Computed properties of PbCdHg2Se4 (I-42m)

PbCdHg2Se4 was derived from PbCd3Se4 (I-42m; itself made from CdSe by substitution) by replacing 66.7% of the Cd by Hg in an ordered pattern.

The geometry is from PBEsol (VASP, 450 eV cutoff) under symmetry constraints. Single-point runs followed with LDA (Quantum ESPRESSO). Values from the hybrid HSE06 (VASP) and the machine-learned potential MACE-MPA-0 follow a separate relaxation.

Computing times, on virtual CPUs of a shared Intel Xeon server
Method | k-points | One run
PBEsol (VASP) | 5×5×5 | not given
LDA (Quantum ESPRESSO) | 5×5×5 | 5.2 min on 2 CPUs
HSE06 (VASP) | 3×3×3 | not given
MACE-MPA-0 | n/a | under 1 s on 1 CPU
One run is the wall time to compute the 8-atom cell from scratch, at fixed geometry with those k-points, plus any analysis of its bands, orbitals and charges, which differs between methods. Semilocal runs correct the energies, forces and stresses of HSE06 (VASP) for a coarse k-mesh, and a single run's time leaves them out.

Spin-orbit coupling is left out of the properties listed below, though the crystal holds Hg and Pb. The HSE06 k-mesh is coarse, which can put its gap about 0.05 eV off.

{"space_group": "I-42m (No. 121)", "abc_angstrom": [6.327, 6.327, 12.424], "angles": [90, 90, 90], "sites": [["Se", "8i", 0.2686, 0.2686, 0.3677], ["Cd", "2a", 0, 0, 0], ["Hg", "4d", 0, 0.5, 0.25], ["Pb", "2b", 0, 0, 0.5]]}

Cd has 4 Se at 2.64 Å; Hg has 4 Se at 2.68 Å; Pb has 4 Se at 2.91 Å.

Band gap (eV): PBEsol gives 0.51, HSE06 gives 1.24, LDA gives 0.42
Formation energy (eV/atom): PBEsol gives −0.284, HSE06 gives −0.417, MACE-MPA-0 gives −0.339
Volume per atom (Å³): PBEsol gives 31.08, HSE06 gives 31.85, MACE-MPA-0 gives 33.39
Bulk modulus (GPa): PBEsol gives 46
Harmonic-mean electron mass (m_e): PBEsol gives 0.225
Harmonic-mean hole mass (m_e): PBEsol gives 0.77
Shear modulus (GPa): PBEsol gives 5
Debye temperature from elasticity (K): PBEsol gives 90

In PBEsol the gap is indirect; the valence edge is mainly Se p.

At 0 K, PBEsol finds a vibration that is very soft or unstable.